AgNiAl2 (Pmma)

AgNiAl2 was modelled from RhNiAl2 (Pmma) by replacing Rh by Ag.

Method
VASP relaxed the cell in r2SCAN, with PBE PAW potentials (Al, Ni, Ag), a 450 eV cutoff, Gaussian smearing of 0.1 eV. A copy was also relaxed with the machine-learned potential PET-OMat-S.

Computing times, on virtual CPUs of a shared AMD EPYC server
Method | k-points | One run
r2SCAN (VASP) | 9×12×4 | not given
r2SCAN (GPAW) | 9×12×4 | 4.1 min on 8 CPUs
r2SCAN+rVV10 (VASP) | 9×12×4 | not given
r2SCAN-L (VASP) | 9×12×4 | not given
PET-OMat-S | n/a | under 1 s on 1 CPU
One run is the wall time to compute the 8-atom cell from scratch, at fixed geometry with those k-points, plus any analysis of its bands, orbitals and charges, which differs between methods.

A machine-learned potential finds that this structure, once disturbed, distorts and gains at least 23 meV per atom. The properties listed below are for a state with no moment on Ni. The density of states is a broadened average over interpolated bands, and can be 20% or more from the value at the Fermi level itself.

Structure
The crystal is orthorhombic (Pmma). Its primitive cell in extended XYZ format, in Å:
8
Lattice="4.2073 0 0 0 2.7727 0 0 0 9.7689" pbc="T T T"
Al 3.155 1.386 2.985
Al 1.052 1.386 6.784
Al 3.155 1.386 8.673
Al 1.052 1.386 1.095
Ni 3.155 0 0.933
Ni 1.052 0 8.835
Ag 3.155 0 5.813
Ag 1.052 0 3.956

Properties
Property | Method and value
Formation energy (eV/atom) | r2SCAN gives −0.328, PET-OMat-S gives −0.329
Volume per atom (Å³) | r2SCAN gives 14.25, PET-OMat-S gives 14.68
Density of states at E_F (states/eV per atom) | r2SCAN gives 0.30

It has no band gap in r2SCAN. RPA@r2SCAN in the program VASP has no result, as it didn't converge within the allowed steps.

Stability
At 0 K, PET-OMat-S finds it unstable against strain.